Relaxed structures: LiZrRhSn

Biaxial strain was applied to LiZrRhSn in the (001) plane. Positive strain is tensile. The atoms and the rest of the lattice relaxed, so that the only stress is the imposed one.

LiZrRhSn (F-43m), -0.75% biaxial strain in the (001) plane, relaxed in r2SCAN (VASP):
{"group": "I-4m2", "cell": {"a": 4.521, "c": 6.494}, "sites": [["Li", "2a", 0, 0, 0], ["Rh", "2b", 0, 0, 0.5], ["Sn", "2c", 0, 0.5, 0.25], ["Zr", "2d", 0, 0.5, 0.75]]}

LiZrRhSn (F-43m), -0.75% biaxial strain in the (001) plane, relaxed in PBEsol (Quantum ESPRESSO):
{"group": "I-4m2", "cell": {"a": 4.488, "c": 6.446}, "sites": [["Li", "2a", 0, 0, 0], ["Rh", "2b", 0, 0, 0.5], ["Sn", "2c", 0, 0.5, 0.25], ["Zr", "2d", 0, 0.5, 0.75]]}

LiZrRhSn (F-43m), -0.75% biaxial strain in the (001) plane, relaxed in LDA (VASP):
{"group": "I-4m2", "cell": {"a": 4.462, "c": 6.408}, "sites": [["Li", "2a", 0, 0, 0], ["Rh", "2b", 0, 0, 0.5], ["Sn", "2c", 0, 0.5, 0.25], ["Zr", "2d", 0, 0.5, 0.75]]}

LiZrRhSn (F-43m), -1.5% biaxial strain in the (001) plane, relaxed in r2SCAN (VASP):
{"group": "I-4m2", "cell": {"a": 4.487, "c": 6.548}, "sites": [["Li", "2a", 0, 0, 0], ["Rh", "2b", 0, 0, 0.5], ["Sn", "2c", 0, 0.5, 0.25], ["Zr", "2d", 0, 0.5, 0.75]]}

LiZrRhSn (F-43m), -1.5% biaxial strain in the (001) plane, relaxed in PBEsol (Quantum ESPRESSO):
{"group": "I-4m2", "cell": {"a": 4.454, "c": 6.5}, "sites": [["Li", "2a", 0, 0, 0], ["Rh", "2b", 0, 0, 0.5], ["Sn", "2c", 0, 0.5, 0.25], ["Zr", "2d", 0, 0.5, 0.75]]}

LiZrRhSn (F-43m), -1.5% biaxial strain in the (001) plane, relaxed in LDA (VASP):
{"group": "I-4m2", "cell": {"a": 4.428, "c": 6.463}, "sites": [["Li", "2a", 0, 0, 0], ["Rh", "2b", 0, 0, 0.5], ["Sn", "2c", 0, 0.5, 0.25], ["Zr", "2d", 0, 0.5, 0.75]]}

LiZrRhSn (F-43m), -2.25% biaxial strain in the (001) plane, relaxed in r2SCAN (VASP):
{"group": "I-4m2", "cell": {"a": 4.453, "c": 6.605}, "sites": [["Li", "2a", 0, 0, 0], ["Rh", "2b", 0, 0, 0.5], ["Sn", "2c", 0, 0.5, 0.25], ["Zr", "2d", 0, 0.5, 0.75]]}

LiZrRhSn (F-43m), -2.25% biaxial strain in the (001) plane, relaxed in PBEsol (Quantum ESPRESSO):
{"group": "I-4m2", "cell": {"a": 4.42, "c": 6.557}, "sites": [["Li", "2a", 0, 0, 0], ["Rh", "2b", 0, 0, 0.5], ["Sn", "2c", 0, 0.5, 0.25], ["Zr", "2d", 0, 0.5, 0.75]]}

LiZrRhSn (F-43m), -2.25% biaxial strain in the (001) plane, relaxed in LDA (VASP):
{"group": "I-4m2", "cell": {"a": 4.394, "c": 6.52}, "sites": [["Li", "2a", 0, 0, 0], ["Rh", "2b", 0, 0, 0.5], ["Sn", "2c", 0, 0.5, 0.25], ["Zr", "2d", 0, 0.5, 0.75]]}

LiZrRhSn (F-43m), -2.25% biaxial strain in the (001) plane, other dimensions held, relaxed in r2SCAN (VASP):
{"group": "I-4m2", "cell": {"a": 4.453, "c": 6.442}, "sites": [["Li", "2a", 0, 0, 0], ["Rh", "2b", 0, 0, 0.5], ["Sn", "2c", 0, 0.5, 0.25], ["Zr", "2d", 0, 0.5, 0.75]]}

LiZrRhSn (F-43m), -2.25% biaxial strain in the (001) plane, other dimensions held, relaxed in PBEsol (Quantum ESPRESSO):
{"group": "I-4m2", "cell": {"a": 4.42, "c": 6.394}, "sites": [["Li", "2a", 0, 0, 0], ["Rh", "2b", 0, 0, 0.5], ["Sn", "2c", 0, 0.5, 0.25], ["Zr", "2d", 0, 0.5, 0.75]]}

LiZrRhSn (F-43m), -2.25% biaxial strain in the (001) plane, other dimensions held, relaxed in LDA (VASP):
{"group": "I-4m2", "cell": {"a": 4.394, "c": 6.357}, "sites": [["Li", "2a", 0, 0, 0], ["Rh", "2b", 0, 0, 0.5], ["Sn", "2c", 0, 0.5, 0.25], ["Zr", "2d", 0, 0.5, 0.75]]}
